Relaxed structures: WRh2Al

Biaxial strain was applied to WRh2Al in the (100) plane. Positive strain is tensile. The atoms and the rest of the lattice relaxed, so that the only stress is the imposed one.

WRh2Al (P4/mmm), relaxed in LDA (VASP):
{"group": "P4/mmm", "cell": {"a": 2.798, "c": 6.923}, "sites": [["Al", "1d", 0.5, 0.5, 0.5], ["Rh", "2g", 0, 0, 0.2686], ["W", "1c", 0.5, 0.5, 0]]}

WRh2Al (P4/mmm), relaxed in SCAN (VASP) (doubtful: the differences between the cells may be largely numerical noise or rounding):
{"group": "P4/mmm", "cell": {"a": 2.808, "c": 6.915}, "sites": [["Al", "1d", 0.5, 0.5, 0.5], ["Rh", "2g", 0, 0, 0.2714], ["W", "1c", 0.5, 0.5, 0]]}

WRh2Al (P4/mmm), relaxed in HSE06 (our DFT code):
{"group": "P4/mmm", "cell": {"a": 2.806, "c": 6.969}, "sites": [["Al", "1d", 0.5, 0.5, 0.5], ["Rh", "2g", 0, 0, 0.2707], ["W", "1c", 0.5, 0.5, 0]]}

WRh2Al (P4/mmm), -2% biaxial strain in the (100) plane, relaxed in r2SCAN (our DFT code):
{"group": "Pmmm", "cell": {"a": 2.766, "b": 2.86, "c": 6.836}, "sites": [["Al", "1h", 0.5, 0.5, 0.5], ["Rh", "2q", 0, 0, 0.2714], ["W", "1f", 0.5, 0.5, 0]]}

WRh2Al (P4/mmm), -2% biaxial strain in the (100) plane, relaxed in PBEsol (GPAW):
{"group": "Pmmm", "cell": {"a": 2.76, "b": 2.854, "c": 6.848}, "sites": [["Al", "1h", 0.5, 0.5, 0.5], ["Rh", "2q", 0, 0, 0.2691], ["W", "1f", 0.5, 0.5, 0]]}

WRh2Al (P4/mmm), -2% biaxial strain in the (100) plane, relaxed in LDA (VASP):
{"group": "Pmmm", "cell": {"a": 2.742, "b": 2.836, "c": 6.785}, "sites": [["Al", "1h", 0.5, 0.5, 0.5], ["Rh", "2q", 0, 0, 0.2704], ["W", "1f", 0.5, 0.5, 0]]}

WRh2Al (P4/mmm), -2% biaxial strain in the (100) plane, relaxed in SCAN (VASP) (doubtful: the differences between the cells may be largely numerical noise or rounding):
{"group": "Pmmm", "cell": {"a": 2.752, "b": 2.844, "c": 6.775}, "sites": [["Al", "1h", 0.5, 0.5, 0.5], ["Rh", "2q", 0, 0, 0.2722], ["W", "1f", 0.5, 0.5, 0]]}

WRh2Al (P4/mmm), -2% biaxial strain in the (100) plane, relaxed in HSE06 (our DFT code):
{"group": "Pmmm", "cell": {"a": 2.75, "b": 2.838, "c": 6.826}, "sites": [["Al", "1h", 0.5, 0.5, 0.5], ["Rh", "2q", 0, 0, 0.2724], ["W", "1f", 0.5, 0.5, 0]]}

WRh2Al (P4/mmm), -1% biaxial strain in the (100) plane, relaxed in r2SCAN (our DFT code):
{"group": "Pmmm", "cell": {"a": 2.794, "b": 2.84, "c": 6.905}, "sites": [["Al", "1h", 0.5, 0.5, 0.5], ["Rh", "2q", 0, 0, 0.2706], ["W", "1f", 0.5, 0.5, 0]]}

WRh2Al (P4/mmm), -1% biaxial strain in the (100) plane, relaxed in PBEsol (GPAW):
{"group": "Pmmm", "cell": {"a": 2.788, "b": 2.834, "c": 6.918}, "sites": [["Al", "1h", 0.5, 0.5, 0.5], ["Rh", "2q", 0, 0, 0.2681], ["W", "1f", 0.5, 0.5, 0]]}

WRh2Al (P4/mmm), -1% biaxial strain in the (100) plane, relaxed in LDA (VASP):
{"group": "Pmmm", "cell": {"a": 2.77, "b": 2.816, "c": 6.854}, "sites": [["Al", "1h", 0.5, 0.5, 0.5], ["Rh", "2q", 0, 0, 0.2696], ["W", "1f", 0.5, 0.5, 0]]}

WRh2Al (P4/mmm), -1% biaxial strain in the (100) plane, relaxed in SCAN (VASP) (doubtful: the differences between the cells may be largely numerical noise or rounding):
{"group": "Pmmm", "cell": {"a": 2.78, "b": 2.825, "c": 6.844}, "sites": [["Al", "1h", 0.5, 0.5, 0.5], ["Rh", "2q", 0, 0, 0.2722], ["W", "1f", 0.5, 0.5, 0]]}

WRh2Al (P4/mmm), -1% biaxial strain in the (100) plane, relaxed in HSE06 (our DFT code):
{"group": "Pmmm", "cell": {"a": 2.778, "b": 2.821, "c": 6.896}, "sites": [["Al", "1h", 0.5, 0.5, 0.5], ["Rh", "2q", 0, 0, 0.2716], ["W", "1f", 0.5, 0.5, 0]]}

WRh2Al (P4/mmm), +1% biaxial strain in the (100) plane, relaxed in r2SCAN (our DFT code):
{"group": "Pmmm", "cell": {"a": 2.806, "b": 2.85, "c": 7.045}, "sites": [["Al", "1h", 0.5, 0.5, 0.5], ["Rh", "2q", 0, 0, 0.2688], ["W", "1f", 0.5, 0.5, 0]]}

WRh2Al (P4/mmm), +1% biaxial strain in the (100) plane, relaxed in PBEsol (GPAW):
{"group": "Pmmm", "cell": {"a": 2.799, "b": 2.844, "c": 7.058}, "sites": [["Al", "1h", 0.5, 0.5, 0.5], ["Rh", "2q", 0, 0, 0.2659], ["W", "1f", 0.5, 0.5, 0]]}

WRh2Al (P4/mmm), +1% biaxial strain in the (100) plane, relaxed in LDA (VASP):
{"group": "Pmmm", "cell": {"a": 2.781, "b": 2.826, "c": 6.992}, "sites": [["Al", "1h", 0.5, 0.5, 0.5], ["Rh", "2q", 0, 0, 0.2675], ["W", "1f", 0.5, 0.5, 0]]}

WRh2Al (P4/mmm), +1% biaxial strain in the (100) plane, relaxed in SCAN (VASP) (doubtful: the differences between the cells may be largely numerical noise or rounding):
{"group": "Pmmm", "cell": {"a": 2.792, "b": 2.836, "c": 6.982}, "sites": [["Al", "1h", 0.5, 0.5, 0.5], ["Rh", "2q", 0, 0, 0.2696], ["W", "1f", 0.5, 0.5, 0]]}

WRh2Al (P4/mmm), +1% biaxial strain in the (100) plane, relaxed in HSE06 (our DFT code):
{"group": "Pmmm", "cell": {"a": 2.792, "b": 2.834, "c": 7.035}, "sites": [["Al", "1h", 0.5, 0.5, 0.5], ["Rh", "2q", 0, 0, 0.2697], ["W", "1f", 0.5, 0.5, 0]]}

WRh2Al (P4/mmm), +2% biaxial strain in the (100) plane, relaxed in r2SCAN (our DFT code):
{"group": "Pmmm", "cell": {"a": 2.791, "b": 2.878, "c": 7.115}, "sites": [["Al", "1h", 0.5, 0.5, 0.5], ["Rh", "2q", 0, 0, 0.2677], ["W", "1f", 0.5, 0.5, 0]]}

WRh2Al (P4/mmm), +2% biaxial strain in the (100) plane, relaxed in PBEsol (GPAW):
{"group": "Pmmm", "cell": {"a": 2.785, "b": 2.872, "c": 7.128}, "sites": [["Al", "1h", 0.5, 0.5, 0.5], ["Rh", "2q", 0, 0, 0.2646], ["W", "1f", 0.5, 0.5, 0]]}

WRh2Al (P4/mmm), +2% biaxial strain in the (100) plane, relaxed in LDA (VASP):
{"group": "Pmmm", "cell": {"a": 2.766, "b": 2.854, "c": 7.062}, "sites": [["Al", "1h", 0.5, 0.5, 0.5], ["Rh", "2q", 0, 0, 0.2663], ["W", "1f", 0.5, 0.5, 0]]}

WRh2Al (P4/mmm), +2% biaxial strain in the (100) plane, relaxed in SCAN (VASP) (doubtful: the differences between the cells may be largely numerical noise or rounding):
{"group": "Pmmm", "cell": {"a": 2.778, "b": 2.864, "c": 7.051}, "sites": [["Al", "1h", 0.5, 0.5, 0.5], ["Rh", "2q", 0, 0, 0.27], ["W", "1f", 0.5, 0.5, 0]]}

WRh2Al (P4/mmm), +2% biaxial strain in the (100) plane, relaxed in HSE06 (our DFT code):
{"group": "Pmmm", "cell": {"a": 2.78, "b": 2.862, "c": 7.105}, "sites": [["Al", "1h", 0.5, 0.5, 0.5], ["Rh", "2q", 0, 0, 0.2688], ["W", "1f", 0.5, 0.5, 0]]}

WRh2Al (P4/mmm), +2% biaxial strain in the (100) plane, other dimensions held, relaxed in r2SCAN (our DFT code):
{"group": "Pmmm", "cell": {"a": 2.822, "b": 2.878, "c": 7.115}, "sites": [["Al", "1h", 0.5, 0.5, 0.5], ["Rh", "2q", 0, 0, 0.2675], ["W", "1f", 0.5, 0.5, 0]]}

WRh2Al (P4/mmm), +2% biaxial strain in the (100) plane, other dimensions held, relaxed in PBEsol (GPAW):
{"group": "Pmmm", "cell": {"a": 2.816, "b": 2.872, "c": 7.128}, "sites": [["Al", "1h", 0.5, 0.5, 0.5], ["Rh", "2q", 0, 0, 0.2644], ["W", "1f", 0.5, 0.5, 0]]}

WRh2Al (P4/mmm), +2% biaxial strain in the (100) plane, other dimensions held, relaxed in LDA (VASP):
{"group": "Pmmm", "cell": {"a": 2.798, "b": 2.854, "c": 7.062}, "sites": [["Al", "1h", 0.5, 0.5, 0.5], ["Rh", "2q", 0, 0, 0.2661], ["W", "1f", 0.5, 0.5, 0]]}

WRh2Al (P4/mmm), +2% biaxial strain in the (100) plane, other dimensions held, relaxed in SCAN (VASP) (doubtful: the differences between the cells may be largely numerical noise or rounding):
{"group": "Pmmm", "cell": {"a": 2.808, "b": 2.864, "c": 7.051}, "sites": [["Al", "1h", 0.5, 0.5, 0.5], ["Rh", "2q", 0, 0, 0.2692], ["W", "1f", 0.5, 0.5, 0]]}

WRh2Al (P4/mmm), +2% biaxial strain in the (100) plane, other dimensions held, relaxed in HSE06 (our DFT code):
{"group": "Pmmm", "cell": {"a": 2.806, "b": 2.862, "c": 7.105}, "sites": [["Al", "1h", 0.5, 0.5, 0.5], ["Rh", "2q", 0, 0, 0.2687], ["W", "1f", 0.5, 0.5, 0]]}
